Relaxed structures from a DFT study of β-Ga2O3 (C2/m) with S on 5.56% of the O sites (3.2×10²¹ cm⁻³); periodic array of neutral dopants, site beside 3 Ga (1 of them tetrahedral), at the undoped r2SCAN lattice

They can include metastable forms, forms that only their symmetry keeps from distorting, and reference structures, such as a clean host or a free molecule. Many lattices were held, and may come from another functional.

A doped cell (12 Ga, 17 O and 1 S atoms), relaxed in r2SCAN on the undoped crystal's lattice:
30
Lattice="-1.3886 0 5.6408 6.1282 4.5596 0.0024 -6.1282 4.5596 -0.0024" pbc="T T T"
O 2.069 3.04 0.27
O -4.116 4.552 0.379
O 2.012 6.087 0.382
Ga -2.205 1.525 1.041
Ga -2.205 4.554 1.041
Ga -2.191 7.599 1.055
O -0.309 1.498 1.313
O -0.309 4.582 1.313
Ga 0.624 3.04 1.402
O -0.293 7.599 1.379
Ga -5.452 4.558 1.694
Ga 0.676 6.081 1.696
O -2.569 3.04 2.191
O 3.654 4.593 2.198
O -2.474 6.046 2.196
S 1.628 3.04 3.299
O -4.961 4.513 3.453
O 1.167 6.126 3.456
Ga -2.113 3.04 3.959
Ga 4.01 4.558 3.996
Ga -2.119 6.081 3.994
O -1.099 1.527 4.252
O -1.099 4.552 4.252
O -1.117 7.599 4.293
Ga -5.34 5.992 4.648
Ga 0.785 7.599 4.621
Ga 0.788 4.647 4.651
O -3.432 3.04 5.287
O 2.724 4.618 5.344
O -3.404 6.021 5.342
